Relaxed structures: CdZnSi

In CdZnSi, every Cd atom was replaced by Mg or Ag. Each began in the structure of CdZnSi, and the atoms and the lattice relaxed within its symmetry.

AgZnSi (P-6m2), held on the lattice of CdZnSi, relaxed in PBE (GPAW) (doubtful):
{"group": "P-6m2", "cell": {"a": 4.205, "c": 11.421}, "sites": [["Ag", "1f", "2/3", "1/3", 0.5], ["Ag", "2i", "2/3", "1/3", 0.1488], ["Si", "1c", "1/3", "2/3", 0], ["Si", "2g", 0, 0, 0.3884], ["Zn", "1a", 0, 0, 0], ["Zn", "2h", "1/3", "2/3", 0.3006]]}
